Relaxed structures: Zr5Cu2Al

In Zr5Cu2Al, one Al atom in 4 was replaced by Si or Ga. All runs used one cell of 32 atoms, in which the atoms and the lattice relaxed.

Zr5Cu2Al (C2/m), relaxed in r2SCAN:
{"group": "C2/m", "cell": {"a": 6.122, "b": 6.123, "c": 8.689, "beta": 110.63}, "sites": [["Al", "2b", 0, 0.5, 0], ["Cu", "4i", 0.248, 0.5, 0.4958], ["Zr", "2a", 0, 0, 0], ["Zr", "8j", 0.1143, 0.25, 0.7287]]}

Zr5Cu2Al (started in C2/m), relaxed in PBEsol (doubtful: it relaxed to a cell whose proportions differ from the given one's by over 8%):
{"group": "I4/mmm", "cell": {"a": 4.286, "c": 16.083}, "sites": [["Al", "2b", 0, 0, 0.5], ["Cu", "4e", 0, 0, 0.2517], ["Zr", "2a", 0, 0, 0], ["Zr", "8g", 0, 0.5, 0.1354]]}

Zr5Cu2Al (C2/m), relaxed in HSE06:
{"group": "C2/m", "cell": {"a": 6.118, "b": 6.118, "c": 8.745, "beta": 110.47}, "sites": [["Al", "2b", 0, 0.5, 0], ["Cu", "4i", 0.2465, 0.5, 0.4933], ["Zr", "2a", 0, 0, 0], ["Zr", "8j", 0.1158, 0.25, 0.7313]]}

Si substituting for Al in Zr5Cu2Al (C2/m), 1 in 4, relaxed in r2SCAN:
{"group": "C2/m", "cell": {"a": 12.208, "b": 12.208, "c": 8.669, "beta": 110.61}, "sites": [["Al", "2b", 0, 0.5, 0], ["Al", "4e", 0.25, 0.25, 0], ["Cu", "4i", 0.1243, 0.5, 0.4953], ["Cu", "4i", 0.1244, 0, 0.4988], ["Cu", "8j", 0.1261, 0.2496, 0.5045], ["Si", "2a", 0, 0, 0], ["Zr", "4g", 0, 0.2477, 0], ["Zr", "4i", 0.2474, 0, 0.999], ["Zr", "8j", 0.0558, 0.1242, 0.7305], ["Zr", "8j", 0.0581, 0.375, 0.7293], ["Zr", "8j", 0.1912, 0.1234, 0.2686], ["Zr", "8j", 0.1928, 0.3741, 0.2715]]}

Si substituting for Al in Zr5Cu2Al (C2/m), 1 in 4, relaxed in PBEsol (doubtful: it relaxed to a cell whose proportions differ from the given one's by over 8%):
{"group": "C2/m", "cell": {"a": 12.103, "b": 12.102, "c": 8.556, "beta": 110.72}, "sites": [["Al", "2a", 0, 0, 0], ["Al", "4e", 0.25, 0.25, 0], ["Cu", "4i", 0.1244, 0.5, 0.5002], ["Cu", "4i", 0.1245, 0, 0.4968], ["Cu", "8j", 0.1256, 0.2505, 0.5032], ["Si", "2b", 0, 0.5, 0], ["Zr", "4g", 0, 0.2524, 0], ["Zr", "4i", 0.2473, 0.5, 0.9989], ["Zr", "8j", 0.0561, 0.3759, 0.7316], ["Zr", "8j", 0.0582, 0.125, 0.7301], ["Zr", "8j", 0.1909, 0.3767, 0.2678], ["Zr", "8j", 0.1925, 0.1259, 0.2708]]}

Si substituting for Al in Zr5Cu2Al (C2/m), 1 in 4, relaxed in HSE06:
{"group": "C2/m", "cell": {"a": 12.187, "b": 12.186, "c": 8.739, "beta": 110.39}, "sites": [["Al", "2b", 0, 0.5, 0], ["Al", "4e", 0.25, 0.25, 0], ["Cu", "4i", 0.1235, 0.5, 0.4927], ["Cu", "4i", 0.1238, 0, 0.4961], ["Cu", "8j", 0.1267, 0.2498, 0.5073], ["Si", "2a", 0, 0, 0], ["Zr", "4g", 0, 0.2479, 0], ["Zr", "4i", 0.2476, 0, 0.9991], ["Zr", "8j", 0.0564, 0.1241, 0.7331], ["Zr", "8j", 0.0587, 0.3749, 0.7318], ["Zr", "8j", 0.1905, 0.1233, 0.266], ["Zr", "8j", 0.1922, 0.3741, 0.2691]]}

Ga substituting for Al in Zr5Cu2Al (C2/m), 1 in 4, relaxed in r2SCAN:
{"group": "C2/m", "cell": {"a": 12.219, "b": 12.22, "c": 8.697, "beta": 110.56}, "sites": [["Al", "2b", 0, 0.5, 0], ["Al", "4e", 0.25, 0.25, 0], ["Cu", "4i", 0.1239, 0.5, 0.4952], ["Cu", "4i", 0.1241, 0, 0.4962], ["Cu", "8j", 0.1261, 0.25, 0.5047], ["Ga", "2a", 0, 0, 0], ["Zr", "4g", 0, 0.2497, 0], ["Zr", "4i", 0.2497, 0, 0.0001], ["Zr", "8j", 0.0568, 0.1247, 0.7289], ["Zr", "8j", 0.0574, 0.3749, 0.729], ["Zr", "8j", 0.1926, 0.1247, 0.2714], ["Zr", "8j", 0.1929, 0.3748, 0.2708]]}

Ga substituting for Al in Zr5Cu2Al (C2/m), 1 in 4, relaxed in PBEsol (doubtful: it relaxed to a cell whose proportions differ from the given one's by over 8%):
{"group": "C2/m", "cell": {"a": 12.097, "b": 12.097, "c": 8.598, "beta": 110.59}, "sites": [["Al", "2b", 0, 0.5, 0], ["Al", "4e", 0.25, 0.25, 0], ["Cu", "4i", 0.1241, 0.5, 0.4961], ["Cu", "4i", 0.1243, 0, 0.4972], ["Cu", "8j", 0.1259, 0.2499, 0.5038], ["Ga", "2a", 0, 0, 0], ["Zr", "4g", 0, 0.2496, 0], ["Zr", "4i", 0.2496, 0, 0], ["Zr", "8j", 0.0569, 0.1247, 0.7295], ["Zr", "8j", 0.0576, 0.3749, 0.7294], ["Zr", "8j", 0.1923, 0.1245, 0.2705], ["Zr", "8j", 0.1928, 0.3747, 0.2706]]}

Ga substituting for Al in Zr5Cu2Al (C2/m), 1 in 4, relaxed in HSE06:
{"group": "C2/m", "cell": {"a": 12.21, "b": 12.21, "c": 8.756, "beta": 110.4}, "sites": [["Al", "2b", 0, 0.5, 0], ["Al", "4e", 0.25, 0.25, 0], ["Cu", "4i", 0.1233, 0.5, 0.4926], ["Cu", "4i", 0.1234, 0, 0.4935], ["Cu", "8j", 0.1267, 0.2499, 0.5072], ["Ga", "2a", 0, 0, 0], ["Zr", "4g", 0, 0.2499, 0], ["Zr", "4i", 0.2499, 0, 0.0002], ["Zr", "8j", 0.0575, 0.1247, 0.7314], ["Zr", "8j", 0.058, 0.3748, 0.7316], ["Zr", "8j", 0.192, 0.1248, 0.269], ["Zr", "8j", 0.1922, 0.3748, 0.268]]}
